Relaxed structures: HfTi3O8

Biaxial strain was applied to HfTi3O8 in the (001) plane. Positive strain is tensile. Indices refer to the conventional cell of the ordered crystal (Cm). On the tetragonal axes of the simpler crystal in which Ti and Hf aren't told apart, (001) is of the type {110}. The atoms and the rest of the lattice relaxed, so that the only stress is the imposed one.

HfTi3O8 (Cm), relaxed in PBE (VASP):
{"group": "Cm", "cell": {"a": 12.65, "b": 3.859, "c": 8.842, "beta": 134.31}, "sites": [["Hf", "2a", 0.2965, 0, 0.2986], ["O", "2a", 0.1514, 0, 0.6528], ["O", "2a", 0.1517, 0, 0.3195], ["O", "2a", 0.153, 0, 0.9872], ["O", "2a", 0.3404, 0.5, 0.998], ["O", "2a", 0.3411, 0.5, 0.6812], ["O", "2a", 0.3571, 0.5, 0.356], ["O", "2a", 0.496, 0, 0.6507], ["O", "2a", 0.4967, 0, 0.343], ["Ti", "2a", 0.003, 0, 0.7118], ["Ti", "2a", 0.2147, 0.5, 0.7124], ["Ti", "2a", 0.4985, 0.5, 0.2888]]}

HfTi3O8 (Cm), -0.75% biaxial strain in the (001) plane, relaxed in PBE (VASP):
{"group": "Cm", "cell": {"a": 12.555, "b": 3.83, "c": 8.867, "beta": 133.94}, "sites": [["Hf", "2a", 0.2962, 0, 0.3052], ["O", "2a", 0.1509, 0, 0.3241], ["O", "2a", 0.1529, 0, 0.6609], ["O", "2a", 0.1537, 0, 0.9943], ["O", "2a", 0.3396, 0.5, 0.9911], ["O", "2a", 0.3412, 0.5, 0.6763], ["O", "2a", 0.3577, 0.5, 0.3518], ["O", "2a", 0.4964, 0, 0.6517], ["O", "2a", 0.4971, 0, 0.344], ["Ti", "2a", 0.0121, 0, 0.7211], ["Ti", "2a", 0.2136, 0.5, 0.7044], ["Ti", "2a", 0.4884, 0.5, 0.2751]]}

HfTi3O8 (Cm), -1.5% biaxial strain in the (001) plane, relaxed in PBE (VASP):
{"group": "Cm", "cell": {"a": 12.46, "b": 3.801, "c": 8.897, "beta": 133.57}, "sites": [["Hf", "2a", 0.204, 0.5, 0.6939], ["O", "2a", 0.0027, 0.5, 0.3483], ["O", "2a", 0.0037, 0.5, 0.6579], ["O", "2a", 0.1416, 0, 0.6505], ["O", "2a", 0.1595, 0, 0.3266], ["O", "2a", 0.1597, 0, 0.0119], ["O", "2a", 0.3458, 0.5, 0.3342], ["O", "2a", 0.3475, 0.5, 0.0029], ["O", "2a", 0.3478, 0.5, 0.6713], ["Ti", "2a", 0.0158, 0, 0.7318], ["Ti", "2a", 0.2871, 0, 0.2969], ["Ti", "2a", 0.4848, 0.5, 0.274]]}

HfTi3O8 (Cm), -2.25% biaxial strain in the (001) plane, relaxed in PBE (VASP):
{"group": "Cm", "cell": {"a": 12.365, "b": 3.772, "c": 8.931, "beta": 133.16}, "sites": [["Hf", "2a", 0.2047, 0.5, 0.6947], ["O", "2a", 0.0019, 0.5, 0.3487], ["O", "2a", 0.0051, 0.5, 0.661], ["O", "2a", 0.1409, 0, 0.6524], ["O", "2a", 0.1585, 0, 0.014], ["O", "2a", 0.1605, 0, 0.3289], ["O", "2a", 0.3447, 0.5, 0.3299], ["O", "2a", 0.3458, 0.5, 0.6663], ["O", "2a", 0.3492, 0.5, 0.001], ["Ti", "2a", 0.0185, 0, 0.7372], ["Ti", "2a", 0.2872, 0, 0.296], ["Ti", "2a", 0.483, 0.5, 0.27]]}

HfTi3O8 (Cm), -2.25% biaxial strain in the (001) plane, other dimensions held, relaxed in PBE (VASP):
{"group": "Cm", "cell": {"a": 12.365, "b": 3.772, "c": 8.745, "beta": 133.66}, "sites": [["Hf", "2a", 0.2065, 0.5, 0.7092], ["O", "2a", 0.0001, 0.5, 0.3486], ["O", "2a", 0.0032, 0.5, 0.6586], ["O", "2a", 0.14, 0, 0.6411], ["O", "2a", 0.1575, 0, 0.0001], ["O", "2a", 0.1629, 0, 0.3248], ["O", "2a", 0.3415, 0.5, 0.6685], ["O", "2a", 0.348, 0.5, 0.3452], ["O", "2a", 0.3513, 0.5, 0.0154], ["Ti", "2a", 0.0019, 0, 0.7119], ["Ti", "2a", 0.2875, 0, 0.2851], ["Ti", "2a", 0.4997, 0.5, 0.2917]]}
